Relaxed structures: Cd5ZnS2Te4

One point defect at a time was put into Cd5ZnS2Te4: S vacancy (site 2 of 2); Zn interstitial. The perfect cell has 24 atoms. Its lattice was held, and the atoms relaxed.

Cd5ZnS2Te4 (Pm), relaxed in r2SCAN:
{"group": "Pm", "cell": {"a": 6.242, "b": 4.417, "c": 13.286, "beta": 90.1}, "sites": [["Cd", "1a", 0.0382, 0, 0.3172], ["Cd", "1a", 0.9793, 0, 0.6702], ["Cd", "1a", 0.9798, 0, 0.0141], ["Cd", "1b", 0.4803, 0.5, 0.4836], ["Cd", "1b", 0.5362, 0.5, 0.1778], ["S", "1a", 0.7567, 0, 0.1753], ["S", "1b", 0.2579, 0.5, 0.3213], ["Te", "1a", 0.7165, 0, 0.8412], ["Te", "1a", 0.7586, 0, 0.4853], ["Te", "1b", 0.2561, 0.5, 0.6694], ["Te", "1b", 0.259, 0.5, 0.0069], ["Zn", "1b", 0.4814, 0.5, 0.8375]]}

Cd5ZnS2Te4 (Pm), relaxed in PBEsol:
{"group": "Pm", "cell": {"a": 6.182, "b": 4.374, "c": 13.16, "beta": 90.09}, "sites": [["Cd", "1a", 0.0382, 0, 0.3175], ["Cd", "1a", 0.9794, 0, 0.6703], ["Cd", "1a", 0.9797, 0, 0.0147], ["Cd", "1b", 0.4804, 0.5, 0.4831], ["Cd", "1b", 0.5361, 0.5, 0.1777], ["S", "1a", 0.7563, 0, 0.1757], ["S", "1b", 0.2576, 0.5, 0.3212], ["Te", "1a", 0.7172, 0, 0.8414], ["Te", "1a", 0.7586, 0, 0.4855], ["Te", "1b", 0.2562, 0.5, 0.6688], ["Te", "1b", 0.2589, 0.5, 0.0069], ["Zn", "1b", 0.4814, 0.5, 0.8372]]}

Cd5ZnS2Te4 (Pm), relaxed in HSE06:
{"group": "Pm", "cell": {"a": 6.255, "b": 4.423, "c": 13.312, "beta": 90.08}, "sites": [["Cd", "1a", 0.0364, 0, 0.3177], ["Cd", "1a", 0.9801, 0, 0.0144], ["Cd", "1a", 0.9805, 0, 0.67], ["Cd", "1b", 0.481, 0.5, 0.4833], ["Cd", "1b", 0.5346, 0.5, 0.1778], ["S", "1a", 0.7566, 0, 0.1753], ["S", "1b", 0.2576, 0.5, 0.3217], ["Te", "1a", 0.7188, 0, 0.8411], ["Te", "1a", 0.7581, 0, 0.4858], ["Te", "1b", 0.2559, 0.5, 0.6687], ["Te", "1b", 0.2585, 0.5, 0.007], ["Zn", "1b", 0.4821, 0.5, 0.8372]]}

A neutral S vacancy (site 2 of 2) in Cd5ZnS2Te4 (Pm), 24-atom cell, relaxed in r2SCAN:
23
Lattice="-6.2418 4.4169 0.0052 6.2418 4.4169 -0.0052 0.0111 -4.4169 -13.2858" pbc="T T T"
Te 1.711 0.051 -11.429
Zn 3.24 2.237 -11.212
Te -4.536 0.02 -11.115
Zn -3.091 2.25 -11.106
Cd 0.103 0.049 -9.077
Te -1.659 2.244 -8.861
Te 4.616 2.235 -8.933
Cd 0.109 4.438 -8.762
Te 1.432 -0.01 -6.532
Cd 3.217 2.168 -6.436
Cd -3 2.233 -6.32
Te 1.496 4.406 -6.246
Cd -0.318 0.072 -4.262
S 4.675 2.168 -4.3
S -1.665 2.259 -4.13
Cd 0.081 4.51 -3.742
Cd 3.232 1.584 -2.335
Cd -3.55 1.977 -2.292
S -4.835 4.297 -2.313
Cd 0.423 4.605 -0.827
Te -1.603 2.398 -0.188
Cd 0.018 0.113 -0.141
Te -1.585 6.613 -0.028

A neutral S vacancy (site 2 of 2) in Cd5ZnS2Te4 (Pm), 24-atom cell, relaxed in PBEsol:
23
Lattice="-6.1815 4.3735 0.0048 6.1815 4.3735 -0.0048 0.0102 -4.3735 -13.1595" pbc="T T T"
Te 1.702 0.059 -11.334
Zn 3.225 2.228 -11.115
Te -4.495 0.023 -11.012
Zn -3.058 2.231 -10.99
Cd 0.112 0.054 -9
Te -1.64 2.222 -8.761
Te 4.577 2.22 -8.845
Cd 0.112 4.397 -8.677
Te 1.419 -0.012 -6.476
Cd 3.186 2.146 -6.374
Cd -2.97 2.209 -6.246
Te 1.48 4.362 -6.186
S 4.631 2.153 -4.258
Cd -0.302 0.076 -4.217
S -1.661 2.231 -4.068
Cd 0.028 4.441 -3.733
Cd 3.204 1.573 -2.299
Cd -3.569 1.897 -2.255
S -4.781 4.246 -2.29
Cd 0.431 4.568 -0.831
Te -1.582 2.398 -0.213
Cd 0.017 0.126 -0.149
Te -1.549 6.546 -0.015

A neutral Zn interstitial in Cd5ZnS2Te4 (Pm), 24-atom cell, relaxed in r2SCAN:
25
Lattice="-6.2418 4.4169 0.0052 6.2418 4.4169 -0.0052 0.0111 -4.4169 -13.2858" pbc="T T T"
Te 1.892 -0.104 -11.175
Te -4.349 0.104 -11.17
Zn 0.043 2.208 -11.157
Zn -2.667 2.208 -11.134
Zn 3.246 2.208 -11.134
Cd 0.174 -0.004 -8.888
Te 4.678 2.208 -8.94
Cd 0.174 4.421 -8.888
Te -1.609 2.208 -8.647
Cd 3.224 2.208 -6.524
Te 1.484 0.01 -6.411
Te 1.484 4.407 -6.411
Cd -3.06 2.208 -6.224
S 4.591 2.208 -4.38
Cd -0.303 -0.019 -4.211
Cd -0.303 4.436 -4.211
S -1.614 2.208 -4.144
Cd 2.774 2.208 -2.554
S 1.473 4.442 -2.354
Cd -3.383 2.208 -2.297
S -4.769 4.392 -2.349
Te -1.677 6.625 -0.355
Cd -6.105 4.416 -0.18
Cd 0.137 4.418 -0.186
Te -1.604 2.208 -0.06

A neutral Zn interstitial in Cd5ZnS2Te4 (Pm), 24-atom cell, relaxed in PBEsol:
25
Lattice="-6.1815 4.3735 0.0048 6.1815 4.3735 -0.0048 0.0102 -4.3735 -13.1595" pbc="T T T"
Te 1.874 -0.118 -11.075
Te -4.308 0.118 -11.07
Zn -2.63 2.187 -11.019
Zn 0.069 2.187 -11.048
Zn 3.193 2.187 -11.025
Cd 0.171 -0.009 -8.819
Te 4.622 2.187 -8.85
Cd 0.171 4.382 -8.819
Te -1.586 2.187 -8.569
Te 1.465 0.011 -6.36
Cd 3.193 2.187 -6.448
Te 1.465 4.363 -6.36
Cd -3.04 2.187 -6.166
S 4.545 2.187 -4.323
Cd -0.3 -0.016 -4.176
Cd -0.3 4.39 -4.176
S -1.601 2.187 -4.11
Cd 2.747 2.187 -2.514
Cd -3.352 2.187 -2.277
S -4.723 4.351 -2.329
S 1.458 4.396 -2.334
Te -1.649 6.56 -0.333
Cd -6.043 4.377 -0.178
Cd 0.138 4.37 -0.183
Te -1.596 2.187 -0.059

A neutral Zn interstitial in Cd5ZnS2Te4 (Pm), 24-atom cell, relaxed in HSE06:
25
Lattice="-6.2546 4.4228 0.0043 6.2546 4.4228 -0.0043 0.0092 -4.4228 -13.3118" pbc="T T T"
Te 1.88 -0.108 -11.194
Te -4.374 0.108 -11.19
Zn 0.047 2.211 -11.179
Zn 3.252 2.211 -11.151
Zn -2.701 2.211 -11.148
Cd 0.165 -0.01 -8.895
Te 4.684 2.211 -8.944
Cd 0.165 4.432 -8.895
Te -1.608 2.211 -8.659
Cd 3.226 2.211 -6.524
Te 1.492 0.009 -6.429
Te 1.492 4.414 -6.429
Cd -3.067 2.211 -6.245
S 4.606 2.211 -4.389
Cd -0.291 -0.016 -4.226
S -1.62 2.211 -4.163
Cd -0.291 4.439 -4.226
Cd 2.8 2.211 -2.55
S -4.777 4.401 -2.355
S 1.478 4.445 -2.36
Cd -3.384 2.211 -2.31
Te -1.677 6.634 -0.35
Cd -6.121 4.427 -0.193
Cd 0.133 4.419 -0.197
Te -1.61 2.211 -0.067
